Relaxed structures: SiC

A uniaxial stress strained SiC along [11-20]. Positive strain is tensile. The atoms and the rest of the lattice relaxed, so that the only stress is the imposed one.

SiC (R-3m), -1.6% uniaxial strain along [11-20], relaxed in PBE:
{"group": "C2/m", "cell": {"a": 5.378, "b": 3.047, "c": 5.649, "beta": 108.76}, "sites": [["C", "4i", 0.0512, 0.5, 0.6505], ["Si", "4i", 0.0744, 0, 0.2233]]}

SiC (R-3m), -0.8% uniaxial strain along [11-20], relaxed in PBE:
{"group": "C2/m", "cell": {"a": 5.371, "b": 3.072, "c": 5.641, "beta": 108.63}, "sites": [["C", "4i", 0.0508, 0.5, 0.6507], ["Si", "4i", 0.0744, 0, 0.2234]]}

SiC (R-3m), +0.8% uniaxial strain along [11-20], relaxed in PBE:
{"group": "C2/m", "cell": {"a": 5.357, "b": 3.122, "c": 5.627, "beta": 108.42}, "sites": [["C", "4i", 0.05, 0.5, 0.6512], ["Si", "4i", 0.0744, 0, 0.2236]]}

SiC (R-3m), +1.6% uniaxial strain along [11-20], relaxed in PBE:
{"group": "C2/m", "cell": {"a": 5.35, "b": 3.147, "c": 5.619, "beta": 108.27}, "sites": [["C", "4i", 0.0496, 0.5, 0.6514], ["Si", "4i", 0.0744, 0, 0.2236]]}

SiC (R-3m), +1.6% uniaxial strain along [11-20], other dimensions held, relaxed in PBE:
{"group": "C2/m", "cell": {"a": 5.364, "b": 3.147, "c": 5.633, "beta": 108.51}, "sites": [["C", "4i", 0.0498, 0.5, 0.6513], ["Si", "4i", 0.0742, 0, 0.2237]]}
